LaOs2Ga2C (P4/mmm)

LaOs2Ga2C was derived from LaRu2Zn2C (P4/mmm) by replacing Ru by Os, then replacing Zn by Ga.

How was it computed?
r2SCAN: meta-GGA DFT (our DFT code), gave the structure
HSE06: hybrid DFT (our DFT code), relaxed for itself
PBEsol: plane-wave DFT (VASP), relaxed for itself

Computing times, on virtual CPUs of a shared AMD EPYC server
Method | k-points | One run
r2SCAN (our DFT code) | 10×10×7 | 46 s on 1 CPU
r2SCAN (VASP) | 10×10×7 | not given
PBEsol (VASP) | 10×10×7 | not given
OFR2 (VASP) | 10×10×7 | not given
r2SCAN+SOC (our DFT code) | 10×10×7 | 82 s on 1 CPU
HSE06 (our DFT code) | 8×8×6 | 44 s on 4 CPUs
RPA@r2SCAN (VASP) | n/a | not given
One run is the wall time to compute the 6-atom cell from scratch, at fixed geometry with those k-points, plus any analysis of its bands, orbitals and charges, which differs between methods. The RPA's time for a cell covers about twenty starts of its program, on the primitive cell and several k-meshes, which count as one run.

A machine-learned potential finds that this structure, once disturbed, distorts and gains at least 17 meV per atom. The formation energy's elemental references include diamond-cubic C. HSE06 tends to make a metal's bands too wide and its moments too large, so a GGA is often nearer to measurement. The density of states is a broadened average over interpolated bands, and can be 20% or more from the value at the Fermi level itself.

Where are the atoms?
The crystal is tetragonal (P4/mmm). Its primitive cell in JSON:
{"lattice_angstrom": [[4.1393, 0.0, 0.0], [0.0, 4.1393, 0.0], [0.0, 0.0, 5.6593]], "species": ["C", "Ga", "Ga", "Os", "Os", "La"], "fractional": [[0.0, 0.0, 0.5], [0.5, 0.5, 0.2227], [0.5, 0.5, 0.7773], [0.0, 0.5, 0.5], [0.5, 0.0, 0.5], [0.0, 0.0, 0.0]]}

What does the calculation predict?
Property | r2SCAN | HSE06 | PBEsol
Formation energy (eV/atom) | −0.346 | −0.354 | −0.298
Volume per atom (Å³) | 16.16 | 16.08 | 15.87
Bulk modulus (GPa) | n/a | 178 | n/a
Density of states at E_F (states/eV per atom) | 0.51 | 0.45 | 0.52

It has no band gap in r2SCAN. It has none in HSE06 either.

What is known of its stability?
At 0 K, LDA in our DFT code finds no imaginary vibration at the zone centre, though the machine-learned potential PET-OMAD-S finds it unstable, with imaginary vibration at the zone centre (down to 77i cm⁻¹). The RPA's numerical error is about 5 meV per atom in a crystal with a clear gap and 15 in one without, or at times three times that, so it doesn't resolve smaller differences. In RPA@r2SCAN (VASP), at the r2SCAN geometry, this crystal's formation energy from the elements is −0.272 eV/atom.